Magnetic moments of EuPt2Ge (Pnma)

The starting structure is that of TmPt2Si (Pnma), with Tm replaced by Eu, and Si replaced by Ge.

VASP relaxed the atoms and the lattice in PBE+U, with PBE PAW potentials (Ge_d, Eu, Pt), a 520 eV cutoff, Gaussian smearing of 0.1 eV, U = 6 eV on Eu f and 4×4×5 k-points along the computed cell's own vectors. The spins are collinear and spin–orbit coupling is left out, so no moment has an orbital part. An atom's moment is the part within a sphere round it, so the atoms' moments needn't add up to the cell's. In a test, a search of spin orders like the one below ended with antiparallel spins for three in four known antiferromagnets, and with parallel ones for seven in eight ferromagnets.

Computing times, on virtual CPUs of a shared Intel Xeon server
Method | k-points | Work | Runs | Total CPU time
PBE+U (VASP) | 4×4×5 | 1 cell of 16 atoms, relaxed | 5 | 50 h
A total includes any relaxation, mostly from another method's geometry, and further runs for band edges, spin states, other properties or references, whose cells and meshes can differ.

The PBE+U formation energy is against the pure elements, each relaxed by the same method, and has no fitted corrections. In a test on known compounds, such values lay typically 0.05 eV per atom from measured enthalpies, and over 0.18 in one case of ten. It doesn't show whether the crystal is stable against other compounds.

Property | Method and value
Net spin moment of the 16-atom cell | PBE+U gives 28.04 μB
Formation energy | PBE+U gives −0.777 eV/atom
Volume | PBE+U gives 19.93 Å³ per atom

In PBE+U the state given has parallel spins, and no gap or one of under 0.1 eV. Its spins started with sizes of 7 μB on Eu. The crystal was first relaxed from a start with parallel spins, and two other patterns of signs were then tried at that geometry. The first state is the one given. The nearest other had antiparallel spins that cancel, and lay within 1 meV per atom of Eu of it, above or below. So small a difference leaves the true order open. The relaxation kept the symmetry of the atoms and their starting spins. Any distortions of under 0.02 Å were then averaged out.

The crystal is orthorhombic (Pnma). Its 16-atom cell in JSON:
{"lattice_angstrom": [[7.7431, 0.0, 0.0], [0.0, 7.0653, 0.0], [0.0, 0.0, 5.8276]], "species": ["Ge", "Ge", "Ge", "Ge", "Eu", "Eu", "Eu", "Eu", "Pt", "Pt", "Pt", "Pt", "Pt", "Pt", "Pt", "Pt"], "fractional": [[0.6299, 0.75, 0.6359], [0.1299, 0.75, 0.8641], [0.3701, 0.25, 0.3641], [0.8701, 0.25, 0.1359], [0.977, 0.75, 0.3674], [0.477, 0.75, 0.1326], [0.023, 0.25, 0.6326], [0.523, 0.25, 0.8674], [0.8314, 0.5549, 0.9062], [0.3314, 0.9451, 0.5938], [0.1686, 0.0549, 0.0938], [0.6686, 0.4451, 0.4062], [0.1686, 0.4451, 0.0938], [0.6686, 0.0549, 0.4062], [0.8314, 0.9451, 0.9062], [0.3314, 0.5549, 0.5938]]}

Spin moments in μB, in the same order of atoms:
PBE+U: 0.00 0.00 0.00 0.00 6.70 6.70 6.70 6.70 −0.02 −0.02 −0.02 −0.02 −0.02 −0.02 −0.02 −0.02